Trigonal ReVS4 from first principles

ReVS4 was modelled from MoVS4 (P-3m1; itself made from MoS2 by substitution) by replacing Mo by Re.

Method
PBE+D3(BJ): plane-wave DFT, gave the structure
r2SCAN: meta-GGA DFT, at the PBE+D3(BJ) geometry

Computing times, on virtual CPUs of a shared Intel Xeon (Granite Rapids) server
Method | k-points | One run
PBE+D3(BJ) | 11×11×1 | 86 s on 1 CPU
r2SCAN | 11×11×1 | 2.7 min on 1 CPU
One run is the wall time to compute the 12-atom cell from scratch, at fixed geometry with those k-points, plus any analysis of its bands, orbitals and charges, which differs between methods.

A machine-learned potential finds that this structure, once disturbed, distorts and gains at least 16 meV per atom. The density of states is a broadened average over interpolated bands, and can be 20% or more from the value at the Fermi level itself. The formation energy's elemental references include the S8 molecule. Bulk ReVS4 was computed with parallel spins. At its relaxed geometry under PBE+D3(BJ), the lower of two antiparallel starts ends within 15 meV per magnetic atom, so the true order is left open.

Structure
The crystal is trigonal (P-3m1). Its primitive cell in fractional coordinates:
a, b, c = 3.135, 3.135, 23.131 Å; α, β, γ = 90°, 90°, 120°
S 0.3333 0.6667 0.0613
S 0.6667 0.3333 0.9387
S 0.3333 0.6667 0.1888
S 0.6667 0.3333 0.8112
S 0.3333 0.6667 0.5585
S 0.6667 0.3333 0.4415
S 0.3333 0.6667 0.6941
S 0.6667 0.3333 0.3059
V 0.3333 0.6667 0.8753
V 0.6667 0.3333 0.1247
Re 0.3333 0.6667 0.373
Re 0.6667 0.3333 0.627

Properties
Property | PBE+D3(BJ) | r2SCAN
Formation energy (eV/atom) | −0.716 | n/a
Spin moment per atom (μB) | 0.10 | 0.20
Volume per atom (Å³) | 16.40 | n/a
Density of states within 0.4 eV of E_F (states/eV per atom) | 0.69 | 0.51

It has no band gap in PBE+D3(BJ), and the states at the Fermi level are mainly Re d and V d.